WTi2Pt (P4/mmm)

This crystal was modelled from WMo2Pt (P4/mmm; itself made from Mo3Pt by substitution) by replacing Mo by Ti.

How was it computed?
VASP relaxed the cell in PBEsol, with PBE PAW potentials (Ti_sv, W_sv, Pt), a 450 eV cutoff, Gaussian smearing of 0.1 eV. A copy was also relaxed with the machine-learned potential PET-OMAD-S.

Computing times, on virtual CPUs of a shared Intel Xeon server
Method | k-points | One run
PBEsol (VASP) | 9×9×9 | 38 s on 1 CPU
r2SCAN (VASP) | 9×9×9 | 80 s on 1 CPU
PET-OMAD-S | n/a | under 1 s on 1 CPU
One run is the wall time to compute the 4-atom cell from scratch, at fixed geometry with those k-points, plus any analysis of its bands, orbitals and charges, which differs between methods.

The cell's proportions changed by 39% as it relaxed. The thermal expansion is from quasi-harmonic theory to first order, for the perfect crystal. Against 85 measured crystals, PBEsol's mean coefficient was typically 8% off in insulators and 12% in metals, mostly too low, and one time in ten a quarter off or more. The phonons were computed in supercells, with k-meshes of their own and a smearing of 0.3 eV. The learned potential's expansion is only a rough guide: typically 10% off PBEsol's, and at times a third or more. A metal's electrons add a small part, which the learned potential leaves out. The heat capacity is that of harmonic phonons and any free electrons at the static lattice, with the work of expansion. Against 97 measured crystals, PBEsol's heat capacity was typically 1.5% off, and one time in ten 5% or more.

Where are the atoms?
The crystal is tetragonal (P4/mmm). Its primitive cell in POSCAR format:
WTi2Pt
1.0
4.3608 0 0
0 4.3608 0
0 0 3.191
Ti W Pt
2 1 1
Direct
0 0.5 0.5
0.5 0 0.5
0.5 0.5 0
0 0 0

What does the calculation predict?
Formation energy (eV/atom): PBEsol gives −0.545, PET-OMAD-S gives −0.513
Volume per atom (Å³): PBEsol gives 15.17, PET-OMAD-S gives 15.22
Mean linear thermal expansion coefficient at 300 K (10⁻⁶/K): PBEsol gives 7.37, PET-OMAD-S gives 8.77
Heat capacity at constant pressure at 300 K (J/(K·mol of atoms)): PBEsol gives 24.0, PET-OMAD-S gives 23.8

It has no band gap in PBEsol, and the states at the Fermi level are mainly Ti d and W d. The force field EAM disagrees on the volume per atom, giving 16.64 Å³.

What is known of its stability?
At 0 K, PBEsol finds no imaginary vibration at the zone centre.